Relaxed structures: HfSb2

In HfSb2, every Hf atom was replaced by Ti, Zr or Ta. Each began in the structure of HfSb2, and the atoms and the lattice relaxed within its symmetry.

HfSb2 (P4/nmm), relaxed in vdW-DF-cx (VASP):
{"group": "P4/nmm", "origin": 2, "cell": {"a": 4.101, "c": 8.485}, "sites": [["Hf", "2c", 0.25, 0.25, 0.7348], ["Sb", "2a", 0.25, 0.75, 0], ["Sb", "2c", 0.25, 0.25, 0.3822]]}

HfSb2 (P4/nmm), relaxed in TPSS (VASP):
{"group": "P4/nmm", "origin": 2, "cell": {"a": 4.116, "c": 8.525}, "sites": [["Hf", "2c", 0.25, 0.25, 0.7352], ["Sb", "2a", 0.25, 0.75, 0], ["Sb", "2c", 0.25, 0.25, 0.3824]]}

HfSb2 (P4/nmm), relaxed in MS1 (VASP):
{"group": "P4/nmm", "origin": 2, "cell": {"a": 4.094, "c": 8.475}, "sites": [["Hf", "2c", 0.25, 0.25, 0.7356], ["Sb", "2a", 0.25, 0.75, 0], ["Sb", "2c", 0.25, 0.25, 0.3838]]}

TiSb2 (P4/nmm), relaxed in r2SCAN (our DFT code):
{"group": "P4/nmm", "origin": 2, "cell": {"a": 4.058, "c": 8.213}, "sites": [["Sb", "2a", 0.25, 0.75, 0], ["Sb", "2c", 0.25, 0.25, 0.3899], ["Ti", "2c", 0.25, 0.25, 0.7399]]}

TiSb2 (P4/nmm), relaxed in PBEsol (our DFT code):
{"group": "P4/nmm", "origin": 2, "cell": {"a": 4.02, "c": 8.112}, "sites": [["Sb", "2a", 0.25, 0.75, 0], ["Sb", "2c", 0.25, 0.25, 0.3879], ["Ti", "2c", 0.25, 0.25, 0.741]]}

TiSb2 (P4/nmm), relaxed in vdW-DF-cx (VASP):
{"group": "P4/nmm", "origin": 2, "cell": {"a": 4.04, "c": 8.142}, "sites": [["Sb", "2a", 0.25, 0.75, 0], ["Sb", "2c", 0.25, 0.25, 0.387], ["Ti", "2c", 0.25, 0.25, 0.7404]]}

TiSb2 (P4/nmm), relaxed in TPSS (VASP):
{"group": "P4/nmm", "origin": 2, "cell": {"a": 4.052, "c": 8.184}, "sites": [["Sb", "2a", 0.25, 0.75, 0], ["Sb", "2c", 0.25, 0.25, 0.3872], ["Ti", "2c", 0.25, 0.25, 0.7407]]}

TiSb2 (P4/nmm), relaxed in MS1 (VASP):
{"group": "P4/nmm", "origin": 2, "cell": {"a": 4.037, "c": 8.17}, "sites": [["Sb", "2a", 0.25, 0.75, 0], ["Sb", "2c", 0.25, 0.25, 0.3884], ["Ti", "2c", 0.25, 0.25, 0.7413]]}

ZrSb2 (P4/nmm), relaxed in r2SCAN (our DFT code):
{"group": "P4/nmm", "origin": 2, "cell": {"a": 4.127, "c": 8.665}, "sites": [["Sb", "2a", 0.25, 0.75, 0], ["Sb", "2c", 0.25, 0.25, 0.3836], ["Zr", "2c", 0.25, 0.25, 0.7356]]}

ZrSb2 (P4/nmm), relaxed in PBEsol (our DFT code):
{"group": "P4/nmm", "origin": 2, "cell": {"a": 4.085, "c": 8.55}, "sites": [["Sb", "2a", 0.25, 0.75, 0], ["Sb", "2c", 0.25, 0.25, 0.383], ["Zr", "2c", 0.25, 0.25, 0.7366]]}

ZrSb2 (P4/nmm), relaxed in vdW-DF-cx (VASP):
{"group": "P4/nmm", "origin": 2, "cell": {"a": 4.106, "c": 8.571}, "sites": [["Sb", "2a", 0.25, 0.75, 0], ["Sb", "2c", 0.25, 0.25, 0.3824], ["Zr", "2c", 0.25, 0.25, 0.7363]]}

ZrSb2 (P4/nmm), relaxed in TPSS (VASP):
{"group": "P4/nmm", "origin": 2, "cell": {"a": 4.123, "c": 8.624}, "sites": [["Sb", "2a", 0.25, 0.75, 0], ["Sb", "2c", 0.25, 0.25, 0.3825], ["Zr", "2c", 0.25, 0.25, 0.7367]]}

ZrSb2 (P4/nmm), relaxed in MS1 (VASP):
{"group": "P4/nmm", "origin": 2, "cell": {"a": 4.106, "c": 8.605}, "sites": [["Sb", "2a", 0.25, 0.75, 0], ["Sb", "2c", 0.25, 0.25, 0.3841], ["Zr", "2c", 0.25, 0.25, 0.7367]]}

TaSb2 (P4/nmm), unstable to distortion according to a learned potential, relaxed in r2SCAN (our DFT code):
{"group": "P4/nmm", "origin": 2, "cell": {"a": 4.133, "c": 8.02}, "sites": [["Sb", "2a", 0.25, 0.75, 0], ["Sb", "2c", 0.25, 0.25, 0.3797], ["Ta", "2c", 0.25, 0.25, 0.7453]]}

TaSb2 (P4/nmm), unstable to distortion according to a learned potential, relaxed in PBEsol (our DFT code):
{"group": "P4/nmm", "origin": 2, "cell": {"a": 4.088, "c": 7.988}, "sites": [["Sb", "2a", 0.25, 0.75, 0], ["Sb", "2c", 0.25, 0.25, 0.3791], ["Ta", "2c", 0.25, 0.25, 0.744]]}

TaSb2 (P4/nmm), unstable to distortion according to a learned potential, relaxed in vdW-DF-cx (VASP):
{"group": "P4/nmm", "origin": 2, "cell": {"a": 4.109, "c": 8.011}, "sites": [["Sb", "2a", 0.25, 0.75, 0], ["Sb", "2c", 0.25, 0.25, 0.3786], ["Ta", "2c", 0.25, 0.25, 0.7435]]}

TaSb2 (P4/nmm), unstable to distortion according to a learned potential, relaxed in TPSS (VASP):
{"group": "P4/nmm", "origin": 2, "cell": {"a": 4.116, "c": 8.043}, "sites": [["Sb", "2a", 0.25, 0.75, 0], ["Sb", "2c", 0.25, 0.25, 0.3786], ["Ta", "2c", 0.25, 0.25, 0.7442]]}

TaSb2 (P4/nmm), unstable to distortion according to a learned potential, relaxed in MS1 (VASP):
{"group": "P4/nmm", "origin": 2, "cell": {"a": 4.096, "c": 7.982}, "sites": [["Sb", "2a", 0.25, 0.75, 0], ["Sb", "2c", 0.25, 0.25, 0.3789], ["Ta", "2c", 0.25, 0.25, 0.7446]]}

TaSb2 (P4/nmm), held on the lattice of HfSb2, relaxed in r2SCAN (our DFT code):
{"group": "P4/nmm", "origin": 2, "cell": {"a": 4.119, "c": 8.566}, "sites": [["Sb", "2a", 0.25, 0.75, 0], ["Sb", "2c", 0.25, 0.25, 0.381], ["Ta", "2c", 0.25, 0.25, 0.748]]}

TaSb2 (P4/nmm), held on the lattice of HfSb2, relaxed in PBEsol (our DFT code):
{"group": "P4/nmm", "origin": 2, "cell": {"a": 4.083, "c": 8.468}, "sites": [["Sb", "2a", 0.25, 0.75, 0], ["Sb", "2c", 0.25, 0.25, 0.3814], ["Ta", "2c", 0.25, 0.25, 0.7468]]}

TaSb2 (P4/nmm), held on the lattice of HfSb2, relaxed in vdW-DF-cx (VASP):
{"group": "P4/nmm", "origin": 2, "cell": {"a": 4.102, "c": 8.485}, "sites": [["Sb", "2a", 0.25, 0.75, 0], ["Sb", "2c", 0.25, 0.25, 0.3809], ["Ta", "2c", 0.25, 0.25, 0.7462]]}

TaSb2 (P4/nmm), held on the lattice of HfSb2, relaxed in TPSS (VASP):
{"group": "P4/nmm", "origin": 2, "cell": {"a": 4.116, "c": 8.525}, "sites": [["Sb", "2a", 0.25, 0.75, 0], ["Sb", "2c", 0.25, 0.25, 0.3807], ["Ta", "2c", 0.25, 0.25, 0.7474]]}

TaSb2 (P4/nmm), held on the lattice of HfSb2, relaxed in MS1 (VASP):
{"group": "P4/nmm", "origin": 2, "cell": {"a": 4.094, "c": 8.475}, "sites": [["Sb", "2a", 0.25, 0.75, 0], ["Sb", "2c", 0.25, 0.25, 0.3813], ["Ta", "2c", 0.25, 0.25, 0.7478]]}
